Cubic FeRhCoGa from first principles

The starting structure is a calculated one from the Open Quantum Materials Database.

We optimised the atoms and lattice with plane-wave r2SCAN in our DFT code, keeping the symmetry. We then ran optPBE-vdW (VASP) on the result. For comparison we relaxed it with PBEsol (our DFT code) and the machine-learned potential SevenNet-0.

Computing times, on virtual CPUs of a shared Intel Xeon server
Method | k-points | One run
r2SCAN (our DFT code) | 12×12×12 | 81 s on 1 CPU
r2SCAN (VASP) | 12×12×12 | not given
PBEsol (our DFT code) | 12×12×12 | 57 s on 1 CPU
optPBE-vdW (VASP) | 12×12×12 | not given
r2SCAN (our DFT code, second run) | 12×12×12 | 68 s on 1 CPU
HSE06 (our DFT code) | 11×11×11 | 50 s on 12 CPUs
HISS (our DFT code) | 11×11×11 | 56 s on 12 CPUs
SevenNet-0 | n/a | under 1 s on 1 CPU
PBEsol+DMFT (w2dynamics) | 10×10×10 | not given
One run is the wall time to compute the 4-atom cell from scratch, at fixed geometry with those k-points, plus any analysis of its bands, orbitals and charges, which differs between methods. DMFT's k-points and times are for primitive cells, which can have fewer atoms, and one run covers its bands and all the iterations of its loop.

optPBE-vdW is a nonlocal van der Waals functional whose exchange was fitted to molecular dimers. The density of states is a broadened average over interpolated bands, and can be 20% or more from the value at the Fermi level itself. Bulk FeRhCoGa was computed with parallel spins. At its relaxed geometry under PBEsol, one antiparallel start ends about 95 meV per magnetic atom higher, and no other order was tried.

The crystal is cubic (F-43m). Its primitive cell in POSCAR format:
FeRhCoGa
1.0
0 2.9314 2.9314
2.9314 0 2.9314
2.9314 2.9314 0
Fe Co Ga Rh
1 1 1 1
Direct
0 0 0
0.75 0.75 0.75
0.5 0.5 0.5
0.25 0.25 0.25

At 0 K, PBEsol finds no imaginary vibration at the zone centre, though SevenNet-0 finds a vibration that is very soft or unstable.

Formation energy (eV/atom): r2SCAN gives −0.413, PBEsol gives −0.294, SevenNet-0 gives −0.331
Spin moment per atom (μB): r2SCAN gives 1.25, PBEsol gives 1.20, optPBE-vdW gives 1.20
Volume per atom (Å³): r2SCAN gives 12.59, PBEsol gives 12.30, SevenNet-0 gives 12.86
Bulk modulus (GPa): PBEsol gives 210, SevenNet-0 gives 201
Density of states at E_F (states/eV per atom): r2SCAN gives 0.20, PBEsol gives 0.62, optPBE-vdW gives 0.74
Shear modulus (GPa): PBEsol gives 68, SevenNet-0 gives 25
Debye temperature from elasticity (K): PBEsol gives 384, SevenNet-0 gives 240

It has no band gap in r2SCAN. It has none in HSE06 or HISS either. Dynamical mean-field theory (PBEsol+DMFT in w2dynamics; U = 7.3 eV and J = 0.88 eV on Co d; U = 6.6 eV and J = 0.82 eV on Fe d; U = 4.5 eV and J = 0.67 eV on Rh d) describes the paramagnet at 600 K. Such results depend on U and J. The paramagnet is a bad metal, in which d electrons of Fe scatter too strongly to form quasiparticles, so it has no mass enhancement. It has unscreened d moments of up to 2.8 μB.